Crystal record: NaAg2NbTe4 (I-42m)

This crystal was modelled from KAg2SbTe4 (I-42m; itself made from KAg2SbS4 by substitution) by replacing K by Na, then replacing Sb by Nb.

PBEsol: plane-wave DFT (GPAW), gave the structure

Computing times, on virtual CPUs of a shared server
Method | k-points | One run
PBEsol (GPAW) | 6×6×6 | 2.9 min on 2 CPUs
One run is the wall time to compute the 8-atom cell from scratch, at fixed geometry with those k-points, plus any analysis of its bands, orbitals and charges, which differs between methods.

Spin-orbit coupling is left out of the properties listed below, though the crystal holds Te.

The crystal is tetragonal (I-42m). Its primitive cell in extended XYZ format, in Å:
8
Lattice="-3.3431 3.3431 5.8851 3.3431 -3.3431 5.8851 3.3431 3.3431 -5.8851" pbc="T T T"
Na 0 0 0
Ag 0 3.343 2.943
Ag 3.343 0 2.943
Nb 0 0 5.885
Te 1.86 1.86 1.546
Te -1.483 1.483 4.339
Te 1.483 -1.483 4.339
Te 1.483 1.483 7.431

Na has 4 Te at 3.05 Å; Nb has 4 Te at 2.61 Å; Ag has 4 Te at 2.76 Å.

Property | PBEsol
Band gap (eV) | 0.05
Formation energy (eV/atom) | −0.185
Volume per atom (Å³) | 32.89

Local-orbital PBE in the program CP2K disagrees on the volume per atom, giving 35.38 Å³. The machine-learned potential PET-OMAD-S+D3(BJ) has no result, as its cell changes shape by over a third as it relaxes.